Relaxed structures: Ag3Sn

Biaxial strain was applied to Ag3Sn in the (001) plane. Positive strain is tensile. The atoms and the rest of the lattice relaxed, so that the only stress is the imposed one.

Ag3Sn (Pmmn), -1.5% biaxial strain in the (001) plane, relaxed in PBE (VASP):
{"group": "Pmmn", "origin": 2, "cell": {"a": 4.815, "b": 5.998, "c": 5.346}, "sites": [["Ag", "2b", 0.25, 0.75, 0.6763], ["Ag", "4e", 0.25, 0.5008, 0.161], ["Sn", "2a", 0.25, 0.25, 0.663]]}

Ag3Sn (Pmmn), -0.75% biaxial strain in the (001) plane, relaxed in PBE (VASP):
{"group": "Pmmn", "origin": 2, "cell": {"a": 4.852, "b": 6.043, "c": 5.279}, "sites": [["Ag", "2b", 0.25, 0.75, 0.6752], ["Ag", "4e", 0.25, 0.5007, 0.1627], ["Sn", "2a", 0.25, 0.25, 0.6664]]}

Ag3Sn (Pmmn), +0.75% biaxial strain in the (001) plane, relaxed in PBE (VASP):
{"group": "Pmmn", "origin": 2, "cell": {"a": 4.925, "b": 6.135, "c": 5.173}, "sites": [["Ag", "2b", 0.25, 0.75, 0.6749], ["Ag", "4e", 0.25, 0.5007, 0.1659], ["Sn", "2a", 0.25, 0.25, 0.6714]]}

Ag3Sn (Pmmn), +1.5% biaxial strain in the (001) plane, relaxed in PBE (VASP):
{"group": "Pmmn", "origin": 2, "cell": {"a": 4.962, "b": 6.18, "c": 5.13}, "sites": [["Ag", "2b", 0.25, 0.75, 0.675], ["Ag", "4e", 0.25, 0.5008, 0.1671], ["Sn", "2a", 0.25, 0.25, 0.6734]]}

Ag3Sn (Pmmn), +1.5% biaxial strain in the (001) plane, other dimensions held, relaxed in PBE (VASP):
{"group": "Pmmn", "origin": 2, "cell": {"a": 4.962, "b": 6.18, "c": 5.22}, "sites": [["Ag", "2b", 0.25, 0.75, 0.6752], ["Ag", "4e", 0.25, 0.5007, 0.1653], ["Sn", "2a", 0.25, 0.25, 0.6708]]}
